Relaxed structures: LiVS2

In LiVS2, every V atom was replaced by P, Ti, Cr or Mn. Each began in the structure of LiVS2, and the atoms and the lattice relaxed within its symmetry.

LiVS2 (C2/m), spin-polarized, unstable to distortion according to a learned potential, relaxed in PBEsol (VASP):
{"group": "C2/m", "cell": {"a": 5.746, "b": 3.293, "c": 6.113, "beta": 90.08}, "sites": [["Li", "2c", 0, 0, 0.5], ["S", "4i", 0.167, 0.5, 0.2324], ["V", "2a", 0, 0, 0]]}

LiVS2 (C2/m), spin-polarized, unstable to distortion according to a learned potential, relaxed in r2SCAN (VASP):
{"group": "C2/m", "cell": {"a": 6.032, "b": 3.424, "c": 6.111, "beta": 90.38}, "sites": [["Li", "2c", 0, 0, 0.5], ["S", "4i", 0.1654, 0.5, 0.2309], ["V", "2a", 0, 0, 0]]}

LiPS2 (P-3m1), unstable to distortion according to a learned potential, relaxed in PBEsol (VASP):
{"group": "P-3m1", "cell": {"a": 3.491, "c": 6.067}, "sites": [["Li", "1b", 0, 0, 0.5], ["P", "1a", 0, 0, 0], ["S", "2d", "1/3", "2/3", 0.7704]]}

LiTiS2 (P-3m1), relaxed in PBEsol (VASP):
{"group": "P-3m1", "cell": {"a": 3.384, "c": 6.157}, "sites": [["Li", "1b", 0, 0, 0.5], ["S", "2d", "1/3", "2/3", 0.7617], ["Ti", "1a", 0, 0, 0]]}

LiMnS2 (C2/m), spin-polarized, not the ground state, relaxed in r2SCAN (VASP):
{"group": "C2/m", "cell": {"a": 5.944, "b": 3.596, "c": 6.044, "beta": 92.46}, "sites": [["Li", "2c", 0, 0, 0.5], ["Mn", "2a", 0, 0, 0], ["S", "4i", 0.1701, 0.5, 0.7726]]}

LiPS2 (C2/m), held on the lattice of LiVS2, relaxed in PBEsol (VASP):
{"group": "C2/m", "cell": {"a": 5.746, "b": 3.293, "c": 6.113, "beta": 90.08}, "sites": [["Li", "2c", 0, 0, 0.5], ["P", "2a", 0, 0, 0], ["S", "4i", 0.1677, 0.5, 0.2338]]}
